CaMg2AsBi (P3m1)

This crystal was derived from CaMg2SbBi (P3m1; itself made from CaMg2Bi2 by substitution) by replacing Sb by As.

PBEsol: plane-wave DFT (Quantum ESPRESSO), gave the structure
G0W0@PBE: many-body GW (VASP), at the PBEsol geometry
revPBE+SOC: plane-wave DFT (VASP), at the PBEsol geometry
PET-OMAD-S: machine-learned potential, relaxed for itself

Computing times, on virtual CPUs of a shared server
Method | k-points | One run
PBEsol (Quantum ESPRESSO) | 7×7×4 | 3.4 min on 2 CPUs
revPBE+SOC (VASP) | 7×7×4 | not given
r2SCAN (VASP) | 7×7×4 | not given
HSE06 (VASP) | 4×4×2 | not given
G0W0@PBE (VASP) | 3×3×2 | not given
PET-OMAD-S | n/a | under 1 s on 1 CPU
One run is the wall time to compute the 5-atom cell from scratch, at fixed geometry with those k-points, plus any analysis of its bands, orbitals and charges, which differs between methods.

The G0W0@PBE gap is rough, as its k-mesh is coarse.

Property | Method and value
Band gap (eV) | PBEsol gives 0.53, G0W0@PBE gives 1.24, revPBE+SOC gives 0.19
Formation energy (eV/atom) | PBEsol gives −0.723, PET-OMAD-S gives −0.727
Volume per atom (Å³) | PBEsol gives 26.09, PET-OMAD-S gives 26.10
Bulk modulus (GPa) | PET-OMAD-S gives 42
Harmonic-mean electron mass (m_e) | PBEsol gives 0.080
Harmonic-mean hole mass (m_e) | PBEsol gives 0.17

In PBEsol the gap is direct.

At 0 K, PET-OMAD-S finds no imaginary vibration in a supercell of 40 atoms.

{"space_group": "P3m1 (No. 156)", "abc_angstrom": [4.534, 4.534, 7.329], "angles": [90, 90, 120], "sites": [["Mg", "1c", 0.6667, 0.3333, 0.3551], ["Mg", "1b", 0.3333, 0.6667, 0.6156], ["Ca", "1a", 0, 0, 0.0177], ["As", "1b", 0.3333, 0.6667, 0.2473], ["Bi", "1c", 0.6667, 0.3333, 0.7643]]}